Relaxed structures: PbSnSSe

In PbSnSSe, a fraction x of the Se atoms was replaced by Te. Every composition used one cell of 12 atoms with 3 of these sites, and the atoms and the lattice relaxed.

PbSnSSe (Cm), relaxed in PBEsol:
{"group": "Cm", "cell": {"a": 7.248, "b": 4.185, "c": 7.252, "beta": 109.48}, "sites": [["Pb", "2a", 0.4967, 0, 0.49], ["S", "2a", 0.247, 0.5, 0.2408], ["Se", "2a", 0.2529, 0, 0.7585], ["Sn", "2a", 0.0035, 0, 0.0106]]}

PbSnSTe (Cm), relaxed in PBEsol:
{"group": "Cm", "cell": {"a": 7.463, "b": 4.309, "c": 7.438, "beta": 109.55}, "sites": [["Pb", "2a", 0.4914, 0, 0.4743], ["S", "2a", 0.2463, 0.5, 0.2386], ["Sn", "2a", 0.0096, 0, 0.029], ["Te", "2a", 0.2528, 0, 0.7581]]}
